Relaxed structures: NiTeSe

In NiTeSe, one Ni atom in 9 was replaced by Fe or Co. All runs used one cell of 27 atoms, in which the atoms and the lattice relaxed.

NiTeSe (P3m1), relaxed in r2SCAN+rVV10 (VASP):
{"group": "P3m1", "cell": {"a": 3.706, "c": 5.064}, "sites": [["Ni", "1a", 0, 0, 0.0132], ["Se", "1b", "1/3", "2/3", 0.2422], ["Te", "1c", "2/3", "1/3", 0.7445]]}

Fe substituting for Ni in NiTeSe (P3m1), 1 in 9, spin-polarized, relaxed in r2SCAN+rVV10 (VASP):
{"group": "R3m", "cell": {"a": 11.128, "c": 15.346}, "sites": [["Fe", "3a", 0, 0, 0.6766], ["Ni", "3a", 0, 0, 0.004], ["Ni", "3a", 0, 0, 0.3374], ["Ni", "18c", 0.0001, 0.3341, 0.6708], ["Se", "9b", 0.2204, 0.4408, 0.4158], ["Se", "9b", 0.2221, 0.111, 0.0797], ["Se", "9b", 0.2222, 0.4444, 0.0799], ["Te", "9b", 0.1088, 0.5544, 0.2464], ["Te", "9b", 0.1106, 0.5553, 0.5824], ["Te", "9b", 0.111, 0.222, 0.2483]]}

Fe substituting for Ni in NiTeSe (P3m1), 1 in 9, spin-polarized, relaxed in rev-vdW-DF2 (VASP):
{"group": "R3m", "cell": {"a": 11.166, "c": 15.059}, "sites": [["Fe", "3a", 0, 0, 0.6708], ["Ni", "3a", 0, 0, 0.0039], ["Ni", "3a", 0, 0, 0.3395], ["Ni", "18c", 0.0006, 0.3346, 0.338], ["Se", "9b", 0.2149, 0.1074, 0.7487], ["Se", "9b", 0.2214, 0.4428, 0.7476], ["Se", "9b", 0.2218, 0.4436, 0.0836], ["Te", "9b", 0.1089, 0.2178, 0.5785], ["Te", "9b", 0.11, 0.555, 0.9149], ["Te", "9b", 0.1105, 0.5552, 0.5793]]}

Co substituting for Ni in NiTeSe (P3m1), 1 in 9, relaxed in r2SCAN+rVV10 (VASP):
{"group": "R3m", "cell": {"a": 11.119, "c": 15.203}, "sites": [["Co", "3a", 0, 0, 0.6688], ["Ni", "3a", 0, 0, 0.0038], ["Ni", "3a", 0, 0, 0.3394], ["Ni", "18c", 0.0003, 0.3325, 0.6711], ["Se", "9b", 0.2173, 0.1087, 0.7463], ["Se", "9b", 0.2218, 0.4435, 0.7462], ["Se", "9b", 0.2218, 0.4437, 0.0818], ["Te", "9b", 0.1094, 0.2188, 0.5813], ["Te", "9b", 0.1104, 0.5552, 0.5816], ["Te", "9b", 0.1107, 0.5553, 0.9165]]}

Co substituting for Ni in NiTeSe (P3m1), 1 in 9, relaxed in rev-vdW-DF2 (VASP):
{"group": "R3m", "cell": {"a": 11.183, "c": 15.006}, "sites": [["Co", "3a", 0, 0, 0.6693], ["Ni", "3a", 0, 0, 0.0045], ["Ni", "3a", 0, 0, 0.3391], ["Ni", "18c", 0.0004, 0.3325, 0.6714], ["Se", "9b", 0.2167, 0.1083, 0.748], ["Se", "9b", 0.2217, 0.4434, 0.7482], ["Se", "9b", 0.2219, 0.4437, 0.0831], ["Te", "9b", 0.1091, 0.2183, 0.5795], ["Te", "9b", 0.1104, 0.5552, 0.9144], ["Te", "9b", 0.1107, 0.5553, 0.5797]]}
